Relaxed structures: NiFe

In NiFe, every Ni atom was replaced by Co, Pd or Pt. Each began in the structure of NiFe, and the atoms and the lattice relaxed within its symmetry.

PdFe (C2/m), held on the lattice of NiFe, spin-polarized, relaxed in PBEsol:
{"group": "C2/m", "cell": {"a": 9.193, "b": 2.466, "c": 4.312, "beta": 117.93}, "sites": [["Fe", "4i", 0.1335, 0.5, 0.962], ["Pd", "4i", 0.1179, 0, 0.436]]}
